Relaxed structures: CrMo2CN2

In CrMo2CN2, one N atom in 8 was replaced by P, S or Se. All runs used one cell of 24 atoms, in which the atoms and the lattice relaxed.

CrMo2CN2 (P-6m2), relaxed in r2SCAN:
{"group": "P-6m2", "cell": {"a": 2.837, "c": 8.181}, "sites": [["C", "1d", "1/3", "2/3", 0.5], ["Cr", "1e", "2/3", "1/3", 0], ["Mo", "2i", "2/3", "1/3", 0.327], ["N", "2h", "1/3", "2/3", 0.1553]]}

CrMo2CN2 (P-6m2), relaxed in PBEsol:
{"group": "P-6m2", "cell": {"a": 2.817, "c": 8.153}, "sites": [["C", "1d", "1/3", "2/3", 0.5], ["Cr", "1e", "2/3", "1/3", 0], ["Mo", "2i", "2/3", "1/3", 0.3268], ["N", "2h", "1/3", "2/3", 0.1554]]}

CrMo2CN2 (P-6m2), relaxed in r2SCAN+rVV10:
{"group": "P-6m2", "cell": {"a": 2.831, "c": 8.172}, "sites": [["C", "1d", "1/3", "2/3", 0.5], ["Cr", "1e", "2/3", "1/3", 0], ["Mo", "2i", "2/3", "1/3", 0.327], ["N", "2h", "1/3", "2/3", 0.1551]]}

P substituting for N in CrMo2CN2 (P-6m2), 1 in 8, spin-polarized, relaxed in r2SCAN (doubtful: the cells may be in different spin or electronic states, so their differences needn't come from the stated change):
{"group": "P3m1", "cell": {"a": 5.794, "c": 8.32}, "sites": [["C", "1a", 0, 0, 0.4995], ["C", "3d", 0.5018, 0.0036, 0.4955], ["Cr", "1c", "2/3", "1/3", 0.0147], ["Cr", "3d", 0.1859, 0.3717, 0.0015], ["Mo", "1c", "2/3", "1/3", 0.3307], ["Mo", "1c", "2/3", "1/3", 0.6711], ["Mo", "3d", 0.1655, 0.3309, 0.3286], ["Mo", "3d", 0.172, 0.3439, 0.6655], ["N", "1a", 0, 0, 0.1773], ["N", "3d", 0.0066, 0.5033, 0.832], ["N", "3d", 0.5013, 0.0025, 0.1598], ["P", "1a", 0, 0, 0.8581]]}

P substituting for N in CrMo2CN2 (P-6m2), 1 in 8, spin-polarized, relaxed in PBEsol:
{"group": "P3m1", "cell": {"a": 5.719, "c": 8.256}, "sites": [["C", "1a", 0, 0, 0.4998], ["C", "3d", 0.5018, 0.0037, 0.4952], ["Cr", "1c", "2/3", "1/3", 0.0011], ["Cr", "3d", 0.1845, 0.369, 0.0061], ["Mo", "1c", "2/3", "1/3", 0.3264], ["Mo", "1c", "2/3", "1/3", 0.6707], ["Mo", "3d", 0.1658, 0.3317, 0.3276], ["Mo", "3d", 0.1719, 0.3439, 0.6664], ["N", "1a", 0, 0, 0.1684], ["N", "3d", 0.0049, 0.5024, 0.8379], ["N", "3d", 0.5002, 0.0003, 0.1583], ["P", "1a", 0, 0, 0.8592]]}

P substituting for N in CrMo2CN2 (P-6m2), 1 in 8, spin-polarized, relaxed in r2SCAN+rVV10 (doubtful: the cells may be in different spin or electronic states, so their differences needn't come from the stated change):
{"group": "P3m1", "cell": {"a": 5.781, "c": 8.306}, "sites": [["C", "1a", 0, 0, 0.4994], ["C", "3d", 0.5018, 0.0036, 0.4955], ["Cr", "1c", "2/3", "1/3", 0.0139], ["Cr", "3d", 0.1856, 0.3711, 0.0017], ["Mo", "1c", "2/3", "1/3", 0.3305], ["Mo", "1c", "2/3", "1/3", 0.6712], ["Mo", "3d", 0.1655, 0.331, 0.3284], ["Mo", "3d", 0.1719, 0.3439, 0.6656], ["N", "1a", 0, 0, 0.1761], ["N", "3d", 0.0064, 0.5032, 0.8328], ["N", "3d", 0.5013, 0.0026, 0.1597], ["P", "1a", 0, 0, 0.8582]]}

S substituting for N in CrMo2CN2 (P-6m2), 1 in 8, spin-polarized, relaxed in r2SCAN (doubtful: the cells may be in different spin or electronic states, so their differences needn't come from the stated change):
{"group": "P3m1", "cell": {"a": 5.792, "c": 8.35}, "sites": [["C", "1a", 0, 0, 0.4993], ["C", "3d", 0.5015, 0.003, 0.4956], ["Cr", "1c", "2/3", "1/3", 0.0147], ["Cr", "3d", 0.1854, 0.3708, 0.0043], ["Mo", "1c", "2/3", "1/3", 0.3307], ["Mo", "1c", "2/3", "1/3", 0.6704], ["Mo", "3d", 0.1656, 0.3311, 0.3293], ["Mo", "3d", 0.1721, 0.3441, 0.6644], ["N", "1a", 0, 0, 0.1777], ["N", "3d", 0.0049, 0.5025, 0.8302], ["N", "3d", 0.5014, 0.0028, 0.1607], ["S", "1a", 0, 0, 0.8536]]}

S substituting for N in CrMo2CN2 (P-6m2), 1 in 8, spin-polarized, relaxed in PBEsol:
{"group": "P3m1", "cell": {"a": 5.713, "c": 8.263}, "sites": [["C", "1a", 0, 0, 0.4995], ["C", "3d", 0.5016, 0.0033, 0.4955], ["Cr", "1c", "2/3", "1/3", 0.0023], ["Cr", "3d", 0.1832, 0.3664, 0.0056], ["Mo", "1c", "2/3", "1/3", 0.3267], ["Mo", "1c", "2/3", "1/3", 0.6709], ["Mo", "3d", 0.166, 0.332, 0.3278], ["Mo", "3d", 0.1719, 0.3438, 0.6664], ["N", "1a", 0, 0, 0.1697], ["N", "3d", 0.0003, 0.5001, 0.1586], ["N", "3d", 0.0037, 0.5019, 0.8373], ["S", "1a", 0, 0, 0.8571]]}

S substituting for N in CrMo2CN2 (P-6m2), 1 in 8, spin-polarized, relaxed in r2SCAN+rVV10 (doubtful: the cells may be in different spin or electronic states, so their differences needn't come from the stated change):
{"group": "P3m1", "cell": {"a": 5.777, "c": 8.33}, "sites": [["C", "1a", 0, 0, 0.4992], ["C", "3d", 0.5015, 0.0031, 0.4957], ["Cr", "1c", "2/3", "1/3", 0.0138], ["Cr", "3d", 0.1847, 0.3693, 0.0041], ["Mo", "1c", "2/3", "1/3", 0.3304], ["Mo", "1c", "2/3", "1/3", 0.6707], ["Mo", "3d", 0.1656, 0.3313, 0.329], ["Mo", "3d", 0.172, 0.344, 0.6647], ["N", "1a", 0, 0, 0.1765], ["N", "3d", 0.0048, 0.5024, 0.8313], ["N", "3d", 0.5014, 0.0027, 0.1602], ["S", "1a", 0, 0, 0.8543]]}

Se substituting for N in CrMo2CN2 (P-6m2), 1 in 8, spin-polarized, relaxed in r2SCAN (doubtful: the cells may be in different spin or electronic states, so their differences needn't come from the stated change):
{"group": "P3m1", "cell": {"a": 5.866, "c": 8.413}, "sites": [["C", "1a", 0, 0, 0.5017], ["C", "3d", 0.5015, 0.0031, 0.4948], ["Cr", "1c", "2/3", "1/3", 0.0119], ["Cr", "3d", 0.2019, 0.4038, 0.0035], ["Mo", "1c", "2/3", "1/3", 0.3309], ["Mo", "1c", "2/3", "1/3", 0.6667], ["Mo", "3d", 0.1647, 0.3293, 0.3298], ["Mo", "3d", 0.1737, 0.3475, 0.6606], ["N", "1a", 0, 0, 0.1906], ["N", "3d", 0.0068, 0.5034, 0.8248], ["N", "3d", 0.5018, 0.0037, 0.1653], ["Se", "1a", 0, 0, 0.8623]]}

Se substituting for N in CrMo2CN2 (P-6m2), 1 in 8, spin-polarized, relaxed in PBEsol (doubtful):
{"group": "P3m1", "cell": {"a": 5.756, "c": 8.331}, "sites": [["C", "1a", 0, 0, 0.4996], ["C", "3d", 0.502, 0.004, 0.494], ["Cr", "1c", "2/3", "1/3", 0.0027], ["Cr", "3d", 0.1916, 0.3832, 0.0084], ["Mo", "1c", "2/3", "1/3", 0.327], ["Mo", "1c", "2/3", "1/3", 0.6697], ["Mo", "3d", 0.1658, 0.3316, 0.3285], ["Mo", "3d", 0.174, 0.348, 0.6624], ["N", "1a", 0, 0, 0.1762], ["N", "3d", 0.0009, 0.5004, 0.1618], ["N", "3d", 0.0059, 0.5029, 0.8322], ["Se", "1a", 0, 0, 0.8628]]}

Se substituting for N in CrMo2CN2 (P-6m2), 1 in 8, spin-polarized, relaxed in r2SCAN+rVV10 (doubtful: the cells may be in different spin or electronic states, so their differences needn't come from the stated change):
{"group": "P3m1", "cell": {"a": 5.852, "c": 8.399}, "sites": [["C", "1a", 0, 0, 0.5015], ["C", "3d", 0.5016, 0.0031, 0.4948], ["Cr", "1c", "2/3", "1/3", 0.0115], ["Cr", "3d", 0.2015, 0.4029, 0.0036], ["Mo", "1c", "2/3", "1/3", 0.3308], ["Mo", "1c", "2/3", "1/3", 0.667], ["Mo", "3d", 0.1648, 0.3295, 0.3296], ["Mo", "3d", 0.1736, 0.3473, 0.6607], ["N", "1a", 0, 0, 0.1895], ["N", "3d", 0.0064, 0.5032, 0.8254], ["N", "3d", 0.502, 0.004, 0.165], ["Se", "1a", 0, 0, 0.8625]]}
